Relaxed structures: Mg2BiNbN4

In Mg2BiNbN4, every Nb atom was replaced by V, Sb or Ta. Each began in the structure of Mg2BiNbN4, and the atoms and the lattice relaxed within its symmetry.

Mg2BiVN4 (I-4m2), held on the lattice of Mg2BiNbN4, relaxed in PBEsol (VASP):
{"group": "I-4m2", "cell": {"a": 4.511, "c": 9.385}, "sites": [["Bi", "2c", 0, 0.5, 0.25], ["Mg", "2b", 0, 0, 0.5], ["Mg", "2d", 0, 0.5, 0.75], ["N", "4e", 0, 0, 0.2123], ["N", "4f", 0, 0.5, 0.5047], ["V", "2a", 0, 0, 0]]}
